Orthorhombic TaNbBiP from first principles

This crystal was derived from Nb2AsP (Imm2; itself made from NbP by substitution) by making a 2 + 2 superlattice of Nb and Ta (001) planes ({001} on the underlying tetragonal axes), then replacing As by Bi.

PBEsol: plane-wave DFT (GPAW), gave the structure
MACE-MPA-0: machine-learned potential, relaxed for itself

Computing times, on virtual CPUs of a shared server
Method | k-points | One run
PBEsol (GPAW) | 11×11×3 | 2 min on 4 CPUs
TPSS (VASP) | 11×11×3 | not given
MACE-MPA-0 | n/a | under 1 s on 1 CPU
One run is the wall time to compute the 8-atom cell from scratch, at fixed geometry with those k-points, plus any analysis of its bands, orbitals and charges, which differs between methods.

The density of states is a broadened average over interpolated bands, and can be 20% or more from the value at the Fermi level itself. The formation energy's elemental references include orthorhombic P.

The crystal is orthorhombic (Pmm2). Its primitive cell in fractional coordinates:
a, b, c = 3.502, 3.53, 12.251 Å; α, β, γ = 90°, 90°, 90°
P 0.5 0.5 0.4176
P 0 0 0.918
Bi 0.5 0 0.1643
Bi 0 0.5 0.6632
Ta 0 0 0.4796
Ta 0.5 0 0.7733
Nb 0.5 0.5 0.981
Nb 0 0.5 0.2724

Formation energy (eV/atom): PBEsol gives −0.276, MACE-MPA-0 gives −0.241
Volume per atom (Å³): PBEsol gives 18.93, MACE-MPA-0 gives 19.70
Bulk modulus (GPa): MACE-MPA-0 gives 85
Density of states at E_F (states/eV per atom): PBEsol gives 0.35

It has no band gap in PBEsol, and the states at the Fermi level are mainly Nb d and Ta d.

At 0 K, MACE-MPA-0 finds no imaginary vibration in a supercell of 32 atoms.